Crystal record: Hg4Se3S (Pm-3m)

This crystal was built from PbS (R3m) by replacing 75% of the S by Se in an ordered pattern, then replacing Pb by Hg.

PBEsol: plane-wave DFT (Quantum ESPRESSO), gave the structure
MACE-MPA-0: machine-learned potential, relaxed for itself
LAK: meta-GGA DFT (VASP), at the PBEsol geometry

Computing times, on virtual CPUs of a shared server
Method | k-points | One run
PBEsol (Quantum ESPRESSO) | 6×6×6 | 92 s on 4 CPUs
LAK (VASP) | 6×6×6 | not given
HSE06 (VASP) | 4×4×4 | not given
MACE-MPA-0 | n/a | under 1 s on 1 CPU
One run is the wall time to compute the 8-atom cell from scratch, at fixed geometry with those k-points, plus any analysis of its bands, orbitals and charges, which differs between methods.

A machine-learned potential finds that this structure, once disturbed, distorts and gains at least 123 meV per atom. The density of states is a broadened average over interpolated bands, and can be 20% or more from the value at the Fermi level itself. The formation energy's elemental references include the S8 molecule.

{"space_group": "Pm-3m (No. 221)", "abc_angstrom": [5.62, 5.62, 5.62], "angles": [90, 90, 90], "sites": [["Se", "3c", 0, 0.5, 0.5], ["S", "1a", 0, 0, 0], ["Hg", "3d", 0, 0, 0.5], ["Hg", "1b", 0.5, 0.5, 0.5]]}

At 0 K, MACE-MPA-0 finds it unstable, with imaginary vibration in a supercell of 64 atoms (down to 121i cm⁻¹).

Property | Method and value
Formation energy (eV/atom) | PBEsol gives −0.087, MACE-MPA-0 gives −0.035
Volume per atom (Å³) | PBEsol gives 22.19, MACE-MPA-0 gives 23.93
Bulk modulus (GPa) | MACE-MPA-0 gives 57
Density of states at E_F (states/eV per atom) | PBEsol gives 0.51, LAK gives 0.43

It has no band gap in PBEsol.